Computed properties of LiCuInAlSe4 (I-4)

LiCuInAlSe4 was built from Cu2InAlSe4 (I-4) by replacing 50% of the Cu by Li in an ordered pattern.

Our DFT code relaxed the cell in HSE06, with our DFT code's soft PAW datasets, plane waves to 420 eV, Gaussian smearing of 0.02 eV. A copy was also relaxed with r2SCAN (our DFT code) and the machine-learned potential PET-OMat-S.

Computing times, on virtual CPUs of a shared AMD EPYC server
Method | k-points | One run
HSE06 (our DFT code) | 6×6×6 | 53 s on 6 CPUs
r2SCAN (our DFT code) | 6×6×6 | 69 s on 1 CPU
rSCAN (GPAW) | 6×6×6 | not given
HISS (our DFT code) | 3×3×3 | 75 s on 1 CPU
PET-OMat-S | n/a | under 1 s on 1 CPU
One run is the wall time to compute the 8-atom cell from scratch, at fixed geometry with those k-points, plus any analysis of its bands, orbitals and charges, which differs between methods. Semilocal runs correct the energies, forces and stresses of HISS (our DFT code) for a coarse k-mesh, and a single run's time leaves them out.

Property | HSE06 | r2SCAN | PET-OMat-S
Band gap (eV) | 2.22 | 1.40 | n/a
Formation energy (eV/atom) | −0.909 | −0.899 | −0.754
Volume per atom (Å³) | 23.91 | 23.71 | 24.32
Bulk modulus (GPa) | n/a | n/a | 45
Harmonic-mean electron mass (m_e) | n/a | 0.195 | n/a
Harmonic-mean hole mass (m_e) | n/a | 0.71 | n/a

In HSE06 the gap is direct. PBEsol+D3 in the program GPAW disagrees on the harmonic-mean hole mass, giving 0.49 m_e. VdW-DF3-opt2 in the program Quantum ESPRESSO disagrees on the harmonic-mean hole mass, giving 0.50 m_e.

At 0 K, HSE06 finds no imaginary vibration at the zone centre. Its HSE06 energy of mixing from Cu2InAlSe4 and Li2InAlSe4 in the I-4 structure is +5 meV/atom.

The crystal is tetragonal (I-4). Its primitive cell in POSCAR format:
LiCuInAlSe4
1.0
2.887 -2.887 5.7376
-2.887 2.887 5.7376
-2.887 -2.887 -5.7376
Al Li Cu Se In
1 1 1 4 1
Direct
0.75 0.25 0.5
0 0 0
0.25 0.75 0.5
0.6279 0.1152 0.0103
0.8848 0.8951 0.5127
0.1049 0.6175 0.9897
0.3825 0.3721 0.4873
0.5 0.5 0